Relaxed structures from a DFT study of Zn on Li's site in LiNbO3 (R3c)

They can include metastable forms and reference structures, such as a clean host or a free molecule. Learned potentials proposed many of the starting structures, and made any amorphous part.

A periodic cell (Li15Nb16O48Zn, net moment 1 μB), relaxed in DD-RSH-CAM:
80
Lattice="-5.1376 -8.8986 0 -10.2753 0 0 -5.1376 -2.9662 -9.2559" pbc="T T T"
Li -12.814 -7.399 -9.253
Nb -17.86 -10.364 -8.576
Nb -15.463 -6.046 -8.584
Nb -12.9 -10.34 -8.549
Nb -10.272 -5.93 -8.535
O -9.348 -10.658 -7.733
O -14.492 -10.602 -7.663
O -12.239 -8.857 -7.667
O -9.278 -7.223 -7.663
O -11.903 -6.169 -7.671
O -14.84 -4.396 -7.723
O -9.662 -4.415 -7.661
O -6.723 -2.759 -7.712
O -17.37 -8.86 -7.626
O -14.406 -7.229 -7.648
O -6.792 -6.158 -7.638
O -11.834 -2.798 -7.638
Li -10.235 -8.959 -6.999
Li -12.889 -4.468 -6.997
Li -7.682 -4.441 -6.981
Li -15.413 -8.905 -6.879
Nb -5.103 -2.974 -6.267
Nb -12.841 -7.409 -6.222
Nb -7.707 -7.407 -6.221
Nb -10.285 -2.974 -6.219
O -10.874 -10.353 -5.396
O -16.029 -10.349 -5.353
O -13.862 -8.705 -5.358
O -8.727 -8.707 -5.364
O -13.458 -5.895 -5.356
O -6.152 -4.25 -5.382
O -13.783 -3.21 -5.354
O -8.649 -3.176 -5.367
O -16.367 -7.648 -5.342
O -11.229 -7.637 -5.339
O -8.325 -5.889 -5.346
O -11.275 -4.27 -5.329
Li -12.816 -10.379 -4.665
Li -10.257 -5.938 -4.673
Li -17.971 -10.367 -4.642
Li -15.4 -5.922 -4.638
Nb -15.406 -8.899 -3.911
Nb -10.276 -8.913 -3.941
Nb -12.828 -4.446 -3.919
Nb -7.688 -4.436 -3.947
O -11.903 -9.147 -3.066
O -6.767 -9.13 -3.051
O -9.308 -4.638 -3.086
O -4.119 -1.316 -3.054
O -14.801 -7.383 -3.035
O -9.654 -7.438 -3.04
O -11.831 -5.742 -3.034
O -6.697 -5.721 -3.047
O -4.189 -4.691 -3.041
O -12.23 -2.938 -3.031
O -7.075 -2.912 -3.049
O -9.284 -1.299 -3.036
Li -12.813 -7.454 -2.308
Li -7.673 -7.42 -2.325
Li -10.275 -2.955 -2.312
Li -5.132 -2.98 -2.339
Nb -10.211 -5.911 -1.698
Nb -5.117 -5.904 -1.614
Nb -7.689 -1.522 -1.627
Nb -2.614 -1.465 -1.621
O -13.496 -8.875 -0.761
O -6.127 -7.259 -0.751
O -8.349 -8.86 -0.737
O -11.378 -7.24 -0.67
O -8.625 -6.168 -0.725
O -13.821 -6.137 -0.7
O -5.76 -4.404 -0.734
O -10.922 -4.317 -0.664
O -8.706 -2.774 -0.736
O -3.585 -2.769 -0.726
O -6.086 -1.704 -0.718
O -11.229 -1.634 -0.736
Zn -15.387 -8.898 -0.008
Li -10.292 -8.893 -0.017
Li -12.839 -4.438 -0.009

A periodic cell (Li15Nb16O48Zn, net moment 1 μB), relaxed in DD-RSH-CAM:
80
Lattice="-5.1376 -8.8986 0 -10.2753 0 0 -5.1376 -2.9662 -9.2559" pbc="T T T"
Li -7.714 -7.387 -9.24
Nb -15.402 -6.025 -8.606
Nb -17.924 -10.357 -8.544
Nb -12.881 -10.344 -8.539
Nb -10.28 -5.927 -8.531
O -14.477 -10.599 -7.657
O -9.319 -10.602 -7.708
O -12.229 -8.852 -7.67
O -14.393 -7.242 -7.652
O -9.294 -7.225 -7.663
O -11.91 -6.153 -7.671
O -9.664 -4.41 -7.659
O -14.846 -4.314 -7.658
O -11.832 -2.78 -7.661
O -6.715 -2.751 -7.684
O -17.348 -8.868 -7.646
O -6.842 -6.177 -7.602
Li -10.251 -8.915 -6.962
Li -7.689 -4.457 -6.981
Li -12.891 -4.444 -7.008
Li -15.405 -8.884 -6.921
Nb -7.672 -7.339 -6.255
Nb -12.848 -7.401 -6.22
Nb -10.277 -2.973 -6.218
Nb -5.114 -3.011 -6.227
O -16.026 -10.348 -5.352
O -10.874 -10.333 -5.381
O -13.853 -8.702 -5.353
O -8.733 -8.679 -5.364
O -13.467 -5.884 -5.353
O -16.357 -7.644 -5.335
O -11.231 -7.626 -5.345
O -8.342 -5.873 -5.302
O -11.281 -4.261 -5.334
O -6.153 -4.253 -5.319
O -13.777 -3.19 -5.323
O -8.658 -3.188 -5.34
Li -12.816 -10.371 -4.669
Li -7.707 -10.341 -4.678
Li -15.409 -5.938 -4.652
Li -10.272 -5.939 -4.649
Nb -10.248 -8.9 -3.975
Nb -15.41 -8.892 -3.915
Nb -7.714 -4.469 -3.917
Nb -12.828 -4.443 -3.917
O -11.873 -9.136 -3.066
O -6.756 -9.132 -3.039
O -14.796 -7.378 -3.033
O -9.667 -7.384 -3.039
O -11.832 -5.753 -3.042
O -6.702 -5.735 -3.018
O -9.335 -4.676 -3.015
O -4.186 -4.688 -3.031
O -12.223 -2.944 -3.021
O -7.098 -2.927 -3.031
O -9.265 -1.288 -3.041
O -4.106 -1.295 -3.044
Li -10.27 -2.952 -2.353
Li -12.833 -7.451 -2.344
Li -7.699 -7.42 -2.349
Li -5.134 -2.963 -2.35
Nb -10.281 -5.949 -1.636
Nb -5.108 -5.907 -1.611
Nb -7.669 -1.507 -1.644
Nb -2.613 -1.473 -1.622
O -13.489 -8.858 -0.75
O -8.324 -8.862 -0.728
O -6.106 -7.263 -0.727
O -11.301 -7.247 -0.728
O -8.654 -6.172 -0.726
O -13.786 -6.145 -0.717
O -10.918 -4.445 -0.748
O -5.753 -4.417 -0.724
O -3.576 -2.773 -0.723
O -8.676 -2.746 -0.719
O -11.212 -1.681 -0.737
O -6.064 -1.706 -0.731
Li -7.693 -4.44 -0.022
Zn -10.249 -0.029 -0.011
Li -5.142 -0.012 -0.031
